Relaxed structures: In3AlSb3As

A uniaxial stress strained In3AlSb3As along [100]. Positive strain is tensile. Indices refer to the conventional cell of the ordered crystal (Cm). On the tetragonal axes of the simpler crystal in which Al and In aren't told apart, [100] is of the type <110>. The atoms and the rest of the lattice relaxed, so that the only stress is the imposed one.

In3AlSb3As (Cm), relaxed in LDA (VASP):
{"group": "Cm", "cell": {"a": 8.854, "b": 8.866, "c": 7.642, "beta": 125.15}, "sites": [["Al", "2a", 0.0075, 0, 0.988], ["As", "2a", 0.12, 0, 0.7583], ["In", "2a", 0.4856, 0, 0.9946], ["In", "4b", 0.0031, 0.2387, 0.5087], ["Sb", "2a", 0.139, 0.5, 0.7585], ["Sb", "4b", 0.1209, 0.239, 0.2416]]}

In3AlSb3As (Cm), -0.5% uniaxial strain along [100], relaxed in r2SCAN (our DFT code):
{"group": "Cm", "cell": {"a": 8.916, "b": 8.981, "c": 7.737, "beta": 124.92}, "sites": [["Al", "2a", 0.0077, 0, 0.9887], ["As", "2a", 0.119, 0, 0.7588], ["In", "2a", 0.4858, 0, 0.995], ["In", "4b", 0.0033, 0.2386, 0.5092], ["Sb", "2a", 0.1401, 0.5, 0.7583], ["Sb", "4b", 0.1204, 0.2381, 0.2404]]}

In3AlSb3As (Cm), -0.5% uniaxial strain along [100], relaxed in PBEsol (our DFT code):
{"group": "Cm", "cell": {"a": 8.879, "b": 8.942, "c": 7.706, "beta": 124.95}, "sites": [["Al", "2a", 0.0077, 0, 0.9885], ["As", "2a", 0.1194, 0, 0.7582], ["In", "2a", 0.486, 0, 0.9952], ["In", "4b", 0.0034, 0.2387, 0.5093], ["Sb", "2a", 0.1395, 0.5, 0.7583], ["Sb", "4b", 0.1203, 0.2383, 0.2406]]}

In3AlSb3As (Cm), -0.5% uniaxial strain along [100], relaxed in LDA (VASP):
{"group": "Cm", "cell": {"a": 8.81, "b": 8.867, "c": 7.644, "beta": 124.94}, "sites": [["Al", "2a", 0.0077, 0, 0.9885], ["As", "2a", 0.1198, 0, 0.7579], ["In", "2a", 0.4859, 0, 0.995], ["In", "4b", 0.0033, 0.2387, 0.5092], ["Sb", "2a", 0.1387, 0.5, 0.7578], ["Sb", "4b", 0.1206, 0.239, 0.2412]]}

In3AlSb3As (Cm), -1% uniaxial strain along [100], relaxed in r2SCAN (our DFT code):
{"group": "Cm", "cell": {"a": 8.872, "b": 8.982, "c": 7.738, "beta": 124.72}, "sites": [["Al", "2a", 0.0079, 0, 0.9891], ["As", "2a", 0.1189, 0, 0.7585], ["In", "2a", 0.4861, 0, 0.9954], ["In", "4b", 0.0035, 0.2385, 0.5096], ["Sb", "2a", 0.1399, 0.5, 0.7578], ["Sb", "4b", 0.1201, 0.2381, 0.24]]}

In3AlSb3As (Cm), -1% uniaxial strain along [100], relaxed in PBEsol (our DFT code):
{"group": "Cm", "cell": {"a": 8.834, "b": 8.946, "c": 7.709, "beta": 124.75}, "sites": [["Al", "2a", 0.0081, 0, 0.9891], ["As", "2a", 0.1192, 0, 0.7578], ["In", "2a", 0.4863, 0, 0.9956], ["In", "4b", 0.0036, 0.2387, 0.5098], ["Sb", "2a", 0.1393, 0.5, 0.7576], ["Sb", "4b", 0.12, 0.2384, 0.2402]]}

In3AlSb3As (Cm), -1% uniaxial strain along [100], relaxed in LDA (VASP):
{"group": "Cm", "cell": {"a": 8.765, "b": 8.869, "c": 7.644, "beta": 124.74}, "sites": [["Al", "2a", 0.0079, 0, 0.9889], ["As", "2a", 0.1197, 0, 0.7576], ["In", "2a", 0.4862, 0, 0.9954], ["In", "4b", 0.0035, 0.2386, 0.5096], ["Sb", "2a", 0.1385, 0.5, 0.7573], ["Sb", "4b", 0.1204, 0.239, 0.2408]]}

In3AlSb3As (Cm), -1.5% uniaxial strain along [100], relaxed in r2SCAN (our DFT code):
{"group": "Cm", "cell": {"a": 8.827, "b": 8.984, "c": 7.738, "beta": 124.52}, "sites": [["Al", "2a", 0.0081, 0, 0.9894], ["As", "2a", 0.1187, 0, 0.7582], ["In", "2a", 0.4863, 0, 0.9958], ["In", "4b", 0.0037, 0.2385, 0.51], ["Sb", "2a", 0.1396, 0.5, 0.7572], ["Sb", "4b", 0.1199, 0.2381, 0.2397]]}

In3AlSb3As (Cm), -1.5% uniaxial strain along [100], relaxed in PBEsol (our DFT code):
{"group": "Cm", "cell": {"a": 8.79, "b": 8.95, "c": 7.711, "beta": 124.54}, "sites": [["Al", "2a", 0.0084, 0, 0.9895], ["As", "2a", 0.1191, 0, 0.7574], ["In", "2a", 0.4866, 0, 0.996], ["In", "4b", 0.0037, 0.2386, 0.5103], ["Sb", "2a", 0.1391, 0.5, 0.757], ["Sb", "4b", 0.1197, 0.2384, 0.2397]]}

In3AlSb3As (Cm), -1.5% uniaxial strain along [100], relaxed in LDA (VASP):
{"group": "Cm", "cell": {"a": 8.721, "b": 8.872, "c": 7.647, "beta": 124.54}, "sites": [["Al", "2a", 0.0082, 0, 0.9893], ["As", "2a", 0.1195, 0, 0.7572], ["In", "2a", 0.4865, 0, 0.9959], ["In", "4b", 0.0037, 0.2385, 0.5101], ["Sb", "2a", 0.1382, 0.5, 0.7566], ["Sb", "4b", 0.1201, 0.239, 0.2404]]}

In3AlSb3As (Cm), -1.5% uniaxial strain along [100], other dimensions held, relaxed in r2SCAN (our DFT code):
{"group": "Cm", "cell": {"a": 8.827, "b": 8.98, "c": 7.699, "beta": 124.71}, "sites": [["Al", "2a", 0.008, 0, 0.9892], ["As", "2a", 0.1188, 0, 0.7583], ["In", "2a", 0.4863, 0, 0.9959], ["In", "4b", 0.0037, 0.2384, 0.5101], ["Sb", "2a", 0.1396, 0.5, 0.7573], ["Sb", "4b", 0.1199, 0.238, 0.2396]]}

In3AlSb3As (Cm), -1.5% uniaxial strain along [100], other dimensions held, relaxed in PBEsol (our DFT code):
{"group": "Cm", "cell": {"a": 8.79, "b": 8.939, "c": 7.666, "beta": 124.75}, "sites": [["Al", "2a", 0.0081, 0, 0.9892], ["As", "2a", 0.1193, 0, 0.7576], ["In", "2a", 0.4866, 0, 0.9961], ["In", "4b", 0.0036, 0.2386, 0.5101], ["Sb", "2a", 0.1392, 0.5, 0.7573], ["Sb", "4b", 0.1198, 0.2383, 0.2398]]}

In3AlSb3As (Cm), -1.5% uniaxial strain along [100], other dimensions held, relaxed in LDA (VASP):
{"group": "Cm", "cell": {"a": 8.721, "b": 8.867, "c": 7.605, "beta": 124.74}, "sites": [["Al", "2a", 0.0081, 0, 0.9891], ["As", "2a", 0.1196, 0, 0.7573], ["In", "2a", 0.4865, 0, 0.9959], ["In", "4b", 0.0036, 0.2386, 0.5101], ["Sb", "2a", 0.1383, 0.5, 0.7568], ["Sb", "4b", 0.1201, 0.239, 0.2403]]}
